Crystal record: YLu3As4 (Pm-3m)

YLu3As4 was derived from YAs (Fm-3m) by replacing 75% of the Y by Lu in an ordered pattern.

VASP relaxed the cell in PBEsol, with PBE PAW potentials (As, Y_sv, Lu), a 500 eV cutoff, Gaussian smearing of 0.1 eV. A copy was also relaxed with the machine-learned potential PET-OMAD-S.

Computing times, on virtual CPUs of a shared Intel Xeon server
Method | k-points | One run
PBEsol (VASP) | 7×7×7 | 3.3 min on 1 CPU
HSEsol (VASP) | 4×4×4 | 18 min on 16 CPUs
PET-OMAD-S | n/a | under 1 s on 1 CPU
One run is the wall time to compute the 8-atom cell from scratch, at fixed geometry with those k-points, plus any analysis of its bands, orbitals and charges, which differs between methods.

The thermal expansion is from quasi-harmonic theory to first order, for the perfect crystal. Against 85 measured crystals, PBEsol's mean coefficient was typically 8% off in insulators and 12% in metals, mostly too low, and one time in ten a quarter off or more. The phonons were computed in supercells, with k-meshes of their own. The learned potential's expansion is only a rough guide: typically 10% off PBEsol's, and at times a third or more. The heat capacity is that of harmonic phonons and any free electrons at the static lattice, with the work of expansion. Against 97 measured crystals, PBEsol's heat capacity was typically 1.5% off, and one time in ten 5% or more.

Formation energy (eV/atom): PBEsol gives −1.487, PET-OMAD-S gives −1.322
Volume per atom (Å³): PBEsol gives 22.59, PET-OMAD-S gives 22.85
Mean linear thermal expansion coefficient at 300 K (10⁻⁶/K): PBEsol gives 10.2, PET-OMAD-S gives 14.8
Heat capacity at constant pressure at 300 K (J/(K·mol of atoms)): PBEsol gives 24.2, PET-OMAD-S gives 24.7

It has no band gap in PBEsol.

At 0 K, PBEsol finds no imaginary vibration at the zone centre. Its PBEsol energy of mixing from YAs and LuAs in the Fm-3m structure is +5 meV/atom.

The crystal is cubic (Pm-3m). Its primitive cell in POSCAR format:
YLu3As4
1.0
0 0 -5.6538
0 -5.6538 0
-5.6538 0 0
As Lu Y
4 3 1
Direct
0.5 0.5 0.5
0.5 0 0
0 0.5 0
0 0 0.5
0 0 0
0 0.5 0.5
0.5 0 0.5
0.5 0.5 0